Trigonal SnGe4Se5 from first principles

SnGe4Se5 was built from SnGe4Te5 (R3m; itself made from GeTe by substitution) by replacing Te by Se.

How was it computed?
PBEsol: plane-wave DFT (VASP), gave the structure
PET-OMat-S: machine-learned potential, relaxed for itself
rSCAN: meta-GGA DFT (VASP), relaxed for itself

Computing times, on virtual CPUs of a shared server
Method | k-points | One run
PBEsol (VASP) | 8×8×8 | 2.9 min on 4 CPUs
rSCAN (VASP) | 8×8×8 | 6.4 min on 16 CPUs
PET-OMat-S | n/a | under 1 s on 1 CPU
One run is the wall time to compute the 10-atom cell from scratch, at fixed geometry with those k-points, plus any analysis of its bands, orbitals and charges, which differs between methods.

Where are the atoms?
{"space_group": "R3m (No. 160, hexagonal axes)", "abc_angstrom": [3.97, 3.97, 49.91], "angles": [90, 90, 120], "sites": [["Ge", "3a", 0, 0, 0.9969], ["Ge", "3a", 0, 0, 0.5991], ["Ge", "3a", 0, 0, 0.201], ["Ge", "3a", 0, 0, 0.8031], ["Sn", "3a", 0, 0, 0.3999], ["Se", "3a", 0, 0, 0.9043], ["Se", "3a", 0, 0, 0.5063], ["Se", "3a", 0, 0, 0.1083], ["Se", "3a", 0, 0, 0.6999], ["Se", "3a", 0, 0, 0.3022]]}

Sn has 6 Se at 2.83 to 3.10 Å; Ge has 6 Se at 2.69 to 2.93 Å.

What is known of its stability?
At 0 K, PET-OMat-S finds no imaginary vibration in a supercell of 40 atoms.

What does the calculation predict?
Property | Method and value
Band gap (eV) | rSCAN gives 0.38
Formation energy (eV/atom) | PBEsol gives −0.278, PET-OMat-S gives −0.263
Volume per atom (Å³) | PBEsol gives 22.71, PET-OMat-S gives 24.76, rSCAN gives 24.62
Bulk modulus (GPa) | PET-OMat-S gives 33